Relaxed structures: AlS2

In AlS2, every S atom was replaced by O, Se or Te. Each began in the structure of AlS2, and the atoms and the lattice relaxed within its symmetry.

AlS2 (P-1), relaxed in r2SCAN+D3(BJ) (VASP):
{"group": "P-1", "cell": {"a": 3.657, "b": 5.161, "c": 7.337, "alpha": 101.56, "beta": 97.71, "gamma": 95.79}, "sites": [["Al", "2i", 0.2037, 0.4864, 0.3317], ["S", "2i", 0.1439, 0.6761, 0.0909], ["S", "2i", 0.3211, 0.7662, 0.6274]]}

AlO2 (P-1), relaxed in r2SCAN+D3(BJ) (VASP):
{"group": "P-1", "cell": {"a": 3.179, "b": 4.113, "c": 5.511, "alpha": 74.77, "beta": 74.81, "gamma": 84.22}, "sites": [["Al", "2i", 0.1633, 0.4163, 0.7103], ["O", "2i", 0.0404, 0.3087, 0.0714], ["O", "2i", 0.281, 0.7135, 0.3758]]}

AlO2 (P-1), relaxed in rev-vdW-DF2 (VASP):
{"group": "P-1", "cell": {"a": 3.202, "b": 4.186, "c": 5.57, "alpha": 72.9, "beta": 74.85, "gamma": 82.56}, "sites": [["Al", "2i", 0.1648, 0.417, 0.7132], ["O", "2i", 0.0468, 0.3062, 0.0763], ["O", "2i", 0.2751, 0.713, 0.3713]]}

AlSe2 (P-1), relaxed in r2SCAN+D3(BJ) (VASP):
{"group": "P-1", "cell": {"a": 3.83, "b": 5.451, "c": 7.718, "alpha": 100.82, "beta": 97.84, "gamma": 96.26}, "sites": [["Al", "2i", 0.2061, 0.4962, 0.3346], ["Se", "2i", 0.1567, 0.6929, 0.0931], ["Se", "2i", 0.3256, 0.7714, 0.6319]]}

AlSe2 (P-1), relaxed in rev-vdW-DF2 (VASP):
{"group": "P-1", "cell": {"a": 3.849, "b": 5.361, "c": 7.777, "alpha": 100.83, "beta": 97.53, "gamma": 96.65}, "sites": [["Al", "2i", 0.2104, 0.5002, 0.3335], ["Se", "2i", 0.1646, 0.7005, 0.0906], ["Se", "2i", 0.3249, 0.7781, 0.6338]]}

AlSe2 (P-1), relaxed in HSE06+D3 (VASP):
{"group": "P-1", "cell": {"a": 3.827, "b": 5.679, "c": 7.724, "alpha": 101.46, "beta": 97.59, "gamma": 97.01}, "sites": [["Al", "2i", 0.2042, 0.4933, 0.3349], ["Se", "2i", 0.156, 0.6838, 0.0961], ["Se", "2i", 0.3332, 0.7637, 0.632]]}

AlTe2 (P-1), relaxed in r2SCAN+D3(BJ) (VASP):
{"group": "P-1", "cell": {"a": 4.16, "b": 5.866, "c": 8.389, "alpha": 99.57, "beta": 97.33, "gamma": 96.19}, "sites": [["Al", "2i", 0.2151, 0.5053, 0.3383], ["Te", "2i", 0.169, 0.7076, 0.0919], ["Te", "2i", 0.3194, 0.7771, 0.6345]]}

AlTe2 (P-1), relaxed in rev-vdW-DF2 (VASP):
{"group": "P-1", "cell": {"a": 4.178, "b": 5.716, "c": 8.425, "alpha": 99.46, "beta": 97.06, "gamma": 96.25}, "sites": [["Al", "2i", 0.2219, 0.5085, 0.3368], ["Te", "2i", 0.1766, 0.7164, 0.0881], ["Te", "2i", 0.3135, 0.7861, 0.6356]]}

AlTe2 (P-1), relaxed in HSE06+D3 (VASP):
{"group": "P-1", "cell": {"a": 4.153, "b": 6.016, "c": 8.374, "alpha": 100.49, "beta": 96.76, "gamma": 97.47}, "sites": [["Al", "2i", 0.2142, 0.5035, 0.338], ["Te", "2i", 0.173, 0.7018, 0.0945], ["Te", "2i", 0.3311, 0.7721, 0.6365]]}

AlSe2 (P-1), held on the lattice of AlS2, relaxed in r2SCAN+D3(BJ) (VASP):
{"group": "P-1", "cell": {"a": 3.657, "b": 5.16, "c": 7.338, "alpha": 101.55, "beta": 97.73, "gamma": 95.75}, "sites": [["Al", "2i", 0.2127, 0.4994, 0.3303], ["Se", "2i", 0.1608, 0.713, 0.0864], ["Se", "2i", 0.3207, 0.7918, 0.6399]]}

AlSe2 (P-1), held on the lattice of AlS2, relaxed in rev-vdW-DF2 (VASP):
{"group": "P-1", "cell": {"a": 3.67, "b": 5.085, "c": 7.388, "alpha": 101.55, "beta": 97.31, "gamma": 96.29}, "sites": [["Al", "2i", 0.2204, 0.5029, 0.3293], ["Se", "2i", 0.1701, 0.7199, 0.084], ["Se", "2i", 0.3174, 0.799, 0.641]]}

AlSe2 (P-1), held on the lattice of AlS2, relaxed in HSE06+D3 (VASP):
{"group": "P-1", "cell": {"a": 3.657, "b": 5.413, "c": 7.359, "alpha": 101.9, "beta": 97.63, "gamma": 95.89}, "sites": [["Al", "2i", 0.2085, 0.4978, 0.3311], ["Se", "2i", 0.1544, 0.7028, 0.0887], ["Se", "2i", 0.3278, 0.7821, 0.6403]]}
